Computed properties of Al4TeSeS2Br4 (P1)

Al4TeSeS2Br4 was built from AlSCl (C2/m) by replacing 50% of the S by Se in an ordered pattern, then replacing Cl by Br, then replacing 50% of the Se by Te in an ordered pattern.

How was it computed?
We optimised the atoms and lattice with plane-wave HSE06+D3 in VASP. For comparison we relaxed it with r2SCAN+D3(BJ) (our DFT code).

Computing times, on virtual CPUs of a shared AMD EPYC server
Method | k-points | One run
HSE06+D3 (VASP) | 2×2×2 | not given
r2SCAN+D3(BJ) (our DFT code) | 4×4×4 | 2.8 min on 1 CPU
r2SCAN+D4 (VASP) | 4×4×4 | not given
SCAN+rVV10 (VASP) | 4×4×4 | not given
DSH (our DFT code) | 2×2×2 | 75 s on 1 CPU
One run is the wall time to compute the 12-atom cell from scratch, at fixed geometry with those k-points, plus any analysis of its bands, orbitals and charges, which differs between methods. One run of DSH (our DFT code) leaves out the run for its permittivity. Semilocal runs correct the energies, forces and stresses of HSE06+D3 (VASP) for a coarse k-mesh, and a single run's time leaves them out.

Spin-orbit coupling is left out of the properties listed below, though the crystal holds Te. The formation energy's elemental references include the Br2 molecule and the S8 molecule. HSE06+D3 (VASP): In tests on layered crystals, this functional mostly had a layer's own lattice within 1%, but put the layers 2 to 3% too far apart. The HSE06+D3 k-mesh is coarse, which can put its gap about 0.05 eV off.

What does the calculation predict?
Band gap (eV): HSE06+D3 gives 3.99, r2SCAN+D3(BJ) gives 3.43
Formation energy (eV/atom): r2SCAN+D3(BJ) gives −1.226
Volume per atom (Å³): HSE06+D3 gives 30.27, r2SCAN+D3(BJ) gives 28.65

In HSE06+D3 the gap is nearly direct in this ordered cell. The hybrid DSH in our DFT code disagrees on the band gap, giving 5.14 eV.

What is known of its stability?
At 0 K, HSE06+D3 finds no imaginary vibration at the zone centre. Its HSE06+D3 energy of mixing from Al2SeSBr2 and Al2TeSBr2 in the P-1 structure is +4 meV/atom.

Where are the atoms?
data_Al4TeSeS2Br4
_symmetry_space_group_name_H-M 'P1'
_symmetry_Int_Tables_number 1
_cell_length_a 7.602
_cell_length_b 7.689
_cell_length_c 8.02
_cell_angle_alpha 61.67
_cell_angle_beta 61.83
_cell_angle_gamma 74.65
loop_
_atom_site_label
_atom_site_fract_x
_atom_site_fract_y
_atom_site_fract_z
Al1 0.9443 0.3541 0.9455
Al2 0.4313 0.3598 0.9566
Al3 0.5533 0.6416 0.0555
Al4 0.0674 0.6393 0.0511
Te1 0.917 0.7461 0.7795
S1 0.3982 0.6993 0.8478
Se1 0.595 0.2804 0.1846
S2 0.0974 0.2989 0.158
Br1 0.0965 0.2092 0.7214
Br2 0.5879 0.2488 0.7055
Br3 0.4051 0.7727 0.2914
Br4 0.9065 0.7498 0.303